Relaxed structures: HfTaC2

In HfTaC2, every Hf atom was replaced by Zr or Nb. Each began in the structure of HfTaC2, and the atoms and the lattice relaxed within its symmetry.

ZrTaC2 (P4/nmm), relaxed in PBEsol:
{"group": "P4/nmm", "origin": 2, "cell": {"a": 3.216, "c": 9.098}, "sites": [["C", "2c", 0.25, 0.25, 0.381], ["C", "2c", 0.25, 0.25, 0.866], ["Ta", "2c", 0.25, 0.25, 0.6252], ["Zr", "2c", 0.25, 0.25, 0.1269]]}

ZrTaC2 (P4/nmm), relaxed in r2SCAN:
{"group": "P4/nmm", "origin": 2, "cell": {"a": 3.24, "c": 9.155}, "sites": [["C", "2c", 0.25, 0.25, 0.3816], ["C", "2c", 0.25, 0.25, 0.8653], ["Ta", "2c", 0.25, 0.25, 0.625], ["Zr", "2c", 0.25, 0.25, 0.1273]]}

NbTaC2 (P4/nmm), relaxed in PBEsol:
{"group": "P4/nmm", "origin": 2, "cell": {"a": 3.142, "c": 8.896}, "sites": [["C", "2c", 0.25, 0.25, 0.3761], ["C", "2c", 0.25, 0.25, 0.874], ["Nb", "2c", 0.25, 0.25, 0.1237], ["Ta", "2c", 0.25, 0.25, 0.6263]]}

NbTaC2 (P4/nmm), held on the lattice of HfTaC2, relaxed in PBEsol:
{"group": "P4/nmm", "origin": 2, "cell": {"a": 3.195, "c": 9.032}, "sites": [["C", "2c", 0.25, 0.25, 0.3762], ["C", "2c", 0.25, 0.25, 0.8738], ["Nb", "2c", 0.25, 0.25, 0.1235], ["Ta", "2c", 0.25, 0.25, 0.6265]]}

NbTaC2 (P4/nmm), held on the lattice of HfTaC2, relaxed in r2SCAN:
{"group": "P4/nmm", "origin": 2, "cell": {"a": 3.215, "c": 9.083}, "sites": [["C", "2c", 0.25, 0.25, 0.3766], ["C", "2c", 0.25, 0.25, 0.8733], ["Nb", "2c", 0.25, 0.25, 0.1232], ["Ta", "2c", 0.25, 0.25, 0.6268]]}
